Relaxed structures: Y2FePt3Si4

In Y2FePt3Si4, one Y atom in 6 was replaced by La or Lu. All runs used one cell of 30 atoms, in which the atoms and the lattice relaxed.

Y2FePt3Si4 (C222), relaxed in r2SCAN:
{"group": "C222", "cell": {"a": 5.747, "b": 5.751, "c": 9.993}, "sites": [["Fe", "2a", 0, 0, 0], ["Pt", "2b", 0, 0.5, 0], ["Pt", "4k", 0.25, 0.25, 0.3692], ["Si", "2c", 0, 0.5, 0.5], ["Si", "2d", 0, 0, 0.5], ["Si", "4k", 0.25, 0.25, 0.1263], ["Y", "4k", 0.25, 0.25, 0.7547]]}

Y2FePt3Si4 (C222), relaxed in PBEsol:
{"group": "C222", "cell": {"a": 5.718, "b": 5.721, "c": 9.945}, "sites": [["Fe", "2a", 0, 0, 0], ["Pt", "2b", 0, 0.5, 0], ["Pt", "4k", 0.25, 0.25, 0.3687], ["Si", "2c", 0, 0.5, 0.5], ["Si", "2d", 0, 0, 0.5], ["Si", "4k", 0.25, 0.25, 0.1269], ["Y", "4k", 0.25, 0.25, 0.7541]]}

Y2FePt3Si4 (C222), relaxed in HSE06:
{"group": "C222", "cell": {"a": 5.75, "b": 5.755, "c": 9.914}, "sites": [["Fe", "2a", 0, 0, 0], ["Pt", "2b", 0, 0.5, 0], ["Pt", "4k", 0.25, 0.25, 0.3698], ["Si", "2c", 0, 0.5, 0.5], ["Si", "2d", 0, 0, 0.5], ["Si", "4k", 0.25, 0.25, 0.125], ["Y", "4k", 0.25, 0.25, 0.7552]]}

La substituting for Y in Y2FePt3Si4 (C222), 1 in 6, relaxed in r2SCAN:
30
Lattice="4.0932 4.0891 0 -8.1808 4.0836 0 0 0 9.9948" pbc="T T T"
Si 2.048 4.088 1.237
Si -6.115 4.074 1.25
Si -2.064 4.097 1.25
La 0.001 2.044 2.485
Y -4.088 6.132 2.456
Y 0.002 6.128 2.456
Pt -6.105 4.058 3.702
Pt -2.074 4.113 3.702
Pt 2.048 4.088 3.728
Si -2.073 2.058 5.014
Si -4.089 4.085 5.021
Si -0.015 4.114 5.007
Si -6.106 6.113 5.014
Si -2.043 6.13 5.021
Si -4.071 8.146 5.007
Pt -4.098 2.047 6.317
Pt 0.001 2.044 6.272
Pt -4.081 6.124 6.317
Y -6.138 4.088 7.536
Y -2.041 4.082 7.536
Y 2.048 4.088 7.526
Si 0.001 2.044 8.726
Si -4.081 6.126 8.727
Si -0.005 6.134 8.727
Pt -2.06 2.048 9.971
Fe -4.089 4.085 9.987
Fe -0.002 4.099 9.977
Pt -6.119 6.123 9.971
Pt -2.043 6.13 9.987
Fe -4.084 8.161 9.977

La substituting for Y in Y2FePt3Si4 (C222), 1 in 6, relaxed in PBEsol:
30
Lattice="4.072 4.0668 0 -8.1398 4.0625 0 0 0 9.9403" pbc="T T T"
Si 2.037 4.066 1.238
Si -6.085 4.054 1.252
Si -2.053 4.074 1.252
La 0.001 2.033 2.47
Y -4.068 6.098 2.453
Y 0.002 6.096 2.453
Pt -6.077 4.039 3.678
Pt -2.062 4.089 3.678
Pt 2.037 4.066 3.695
Si -2.056 2.044 4.984
Si -4.069 4.064 4.994
Si -0.012 4.086 4.976
Si -6.082 6.084 4.984
Si -2.033 6.097 4.994
Si -4.054 8.109 4.976
Pt 0.001 2.033 6.25
Pt -4.063 6.095 6.283
Pt -0.003 6.099 6.283
Y -6.106 4.067 7.487
Y -2.032 4.06 7.487
Y 2.037 4.066 7.482
Si -4.079 2.035 8.674
Si 0.001 2.033 8.677
Si -4.06 6.093 8.674
Pt -2.051 2.037 9.919
Fe -4.069 4.064 9.933
Fe -0.004 4.077 9.925
Pt -6.088 6.091 9.919
Pt -2.033 6.097 9.934
Fe -4.063 8.117 9.925

La substituting for Y in Y2FePt3Si4 (C222), 1 in 6, relaxed in HSE06:
30
Lattice="4.0946 4.0902 0 -8.1829 4.0839 0 0 0 9.9172" pbc="T T T"
Si -6.121 4.078 1.226
Si -2.059 4.094 1.226
Si 2.048 4.089 1.219
Y -4.09 6.133 2.428
Y 0.004 6.129 2.428
La 0.001 2.044 2.467
Pt -6.106 4.056 3.677
Pt -2.075 4.116 3.677
Pt 2.048 4.089 3.708
Si -2.074 2.06 4.973
Si -4.09 4.086 4.982
Si -0.016 4.117 4.967
Si -6.107 6.112 4.973
Si -2.043 6.131 4.984
Si -4.07 8.146 4.967
Pt 0.001 2.044 6.213
Pt -4.098 2.048 6.265
Pt -4.083 6.124 6.265
Y -6.141 4.089 7.484
Y -2.04 4.083 7.484
Y 2.048 4.089 7.471
Si -4.098 2.047 8.675
Si 0.001 2.044 8.668
Si -4.083 6.125 8.675
Pt -2.056 2.046 9.893
Fe -4.09 4.086 9.912
Fe 0 4.097 9.899
Pt -6.125 6.126 9.893
Pt -2.043 6.131 9.91
Fe -4.086 8.165 9.899

Lu substituting for Y in Y2FePt3Si4 (C222), 1 in 6, relaxed in r2SCAN:
30
Lattice="4.055 4.0565 0 -8.105 4.0516 0 0 0 10.0072" pbc="T T T"
Fe -0.001 0.003 0.01
Pt -2.025 2.026 0.009
Pt 2.026 2.029 0.009
Fe -4.052 4.053 0.002
Fe 0.003 4.052 0.01
Pt -2.024 6.082 0.002
Si -6.083 4.054 1.269
Si -2.021 4.053 1.269
Si 2.028 4.056 1.27
Lu 0.001 2.027 2.411
Y -4.054 2.028 2.457
Y -4.049 6.078 2.457
Pt -2.009 4.039 3.688
Pt -6.095 4.068 3.688
Pt 2.028 4.056 3.676
Si -0.009 0.014 5.003
Si -2.012 2.018 5.001
Si 2.013 2.036 5.001
Si 0.01 4.041 5.003
Si -4.052 4.053 4.993
Si -2.024 6.082 4.993
Pt 0.001 2.027 6.338
Pt -4.054 6.083 6.308
Pt 0.005 6.08 6.308
Y -6.076 4.05 7.555
Y -2.027 4.056 7.555
Y 2.028 4.056 7.562
Si -4.052 2.027 8.742
Si -4.051 6.08 8.742
Si 0.001 2.027 8.752

Lu substituting for Y in Y2FePt3Si4 (C222), 1 in 6, relaxed in PBEsol:
30
Lattice="4.0338 4.0357 0 -8.0643 4.0325 0 0 0 9.9615" pbc="T T T"
Fe -0.001 0.003 0.01
Pt -2.015 2.017 0.008
Pt 2.016 2.018 0.008
Fe -4.032 4.034 0.003
Fe 0.002 4.032 0.01
Pt -2.015 6.051 0.002
Si -6.052 4.033 1.268
Si -2.012 4.034 1.268
Si 2.017 4.035 1.268
Y -4.034 2.019 2.45
Lu 0.001 2.017 2.412
Y -4.029 6.048 2.45
Pt -6.064 4.047 3.668
Pt -2 4.02 3.668
Pt 2.017 4.035 3.656
Si -0.008 0.012 4.982
Si -2.004 2.009 4.979
Si 2.005 2.025 4.979
Si -4.032 4.034 4.97
Si 0.009 4.023 4.982
Si -2.015 6.051 4.971
Pt -4.03 2.015 6.284
Pt 0.001 2.017 6.311
Pt -4.033 6.052 6.284
Y -6.046 4.03 7.515
Y -2.017 4.037 7.515
Y 2.017 4.035 7.52
Si -4.032 2.017 8.696
Si 0.001 2.017 8.705
Si -4.031 6.05 8.696

Lu substituting for Y in Y2FePt3Si4 (C222), 1 in 6, relaxed in HSE06:
30
Lattice="4.0607 4.0606 0 -8.1153 4.0546 0 0 0 9.9273" pbc="T T T"
Fe -0.001 0.002 0.008
Pt -2.028 2.028 0.007
Pt 2.03 2.031 0.007
Fe 0.003 4.057 0.008
Pt -2.026 6.087 0.001
Si -6.086 4.055 1.245
Si -2.027 4.058 1.245
Si 2.031 4.06 1.244
Y -4.061 2.029 2.434
Lu 0.001 2.029 2.394
Y -4.053 6.084 2.434
Pt -2.014 4.043 3.666
Pt -6.1 4.07 3.666
Pt 2.031 4.06 3.655
Si -0.007 0.012 4.964
Si -2.016 2.021 4.964
Si 2.019 2.037 4.964
Si 0.009 4.047 4.964
Si -4.057 4.057 4.955
Si -2.026 6.087 4.954
Pt 0.001 2.029 6.281
Pt -4.057 6.088 6.252
Pt 0.004 6.086 6.252
Y -6.083 4.054 7.499
Y -2.03 4.06 7.499
Y 2.031 4.06 7.503
Si -4.058 2.028 8.684
Si 0.001 2.029 8.695
Si -4.056 6.085 8.684
Fe -4.057 4.057 9.926
